Computed properties of SrIrZn (P-6m2)

SrIrZn was built from SrRhZn (P-6m2) by replacing Rh by Ir.

We optimised the atoms and lattice with plane-wave r2SCAN in our DFT code, keeping the symmetry. For comparison we relaxed it with the hybrid HSE06 (our DFT code).

Computing times, on virtual CPUs of a shared Intel Xeon server
Method | k-points | One run
r2SCAN (our DFT code) | 11×11×9 | 67 s on 1 CPU
mBEEF (VASP) | 11×11×9 | not given
MS2 (GPAW) | 11×11×9 | not given
HSE06 (our DFT code) | 9×9×7 | 89 s on 4 CPUs
HSEsol (our DFT code) | 9×9×7 | 85 s on 4 CPUs
One run is the wall time to compute the 3-atom cell from scratch, at fixed geometry with those k-points, plus any analysis of its bands, orbitals and charges, which differs between methods.

The plasma energy is the unscreened one, from the bands' slopes on the Fermi surface, which was sampled on a fine grid of its own, and not on the k-mesh. It is not the plasmon's energy, which is shifted by transitions between bands. Among metals that have been measured, Drude fits to optical data mostly come within 10% of such values for simple and noble metals. They are up to about 40% lower for transition metals and their compounds, and lower still for strongly correlated ones. The mean over directions is a root mean square, and can be far from the value in any one direction: here the values in the basal plane and along c differ by a factor of up to 1.9. Spin-orbit coupling can matter with Ir: in tests on metals with 5d elements, it lowered the plasma energy by 5% typically and 17% at most. The resistivity is only the part that phonons cause in a perfect, ordered crystal, by the Boltzmann equation with harmonic phonons and no thermal expansion. In tests, half of 74 compounds measured 1.1 to 2 times r2SCAN's value, or 1.2 to 2.1 times PBEsol's, in part from their defects. A quarter measured more, carbides often several times as much, and a few about a third less than was computed. Spin-orbit coupling is left out, and can matter with Ir: in tests with Ta, W, Re, Ir and Pt, leaving it out put the resistivity 4 to 36% low. The mean over directions is the inverse of the mean conductivity, and is near a polycrystal's value. HSE06 tends to make a metal's bands too wide and its moments too large, so a GGA is often nearer to measurement.

data_SrIrZn
_symmetry_space_group_name_H-M 'P-6m2'
_symmetry_Int_Tables_number 187
_cell_length_a 4.258
_cell_length_b 4.258
_cell_length_c 4.37
_cell_angle_alpha 90
_cell_angle_beta 90
_cell_angle_gamma 120
loop_
_atom_site_label
_atom_site_fract_x
_atom_site_fract_y
_atom_site_fract_z
Zn1 0.6667 0.3333 0.5
Sr1 0 0 0
Ir1 0.3333 0.6667 0.5

At 0 K, r2SCAN finds no imaginary vibration in a supercell of 144 atoms.

Property | r2SCAN | HSE06
Formation energy (eV/atom) | −0.274 | −0.191
Volume per atom (Å³) | 22.87 | 23.15
Resistivity from phonons at 300 K (mean over directions), in μΩ cm | 7.65 | n/a
Drude plasma energy (mean over directions), in eV | 4.49 | n/a

It has no band gap in r2SCAN. It has none in HSE06 or HSEsol either. Local-orbital vdW-DF in the program SIESTA disagrees on the formation energy, giving −0.405 eV/atom.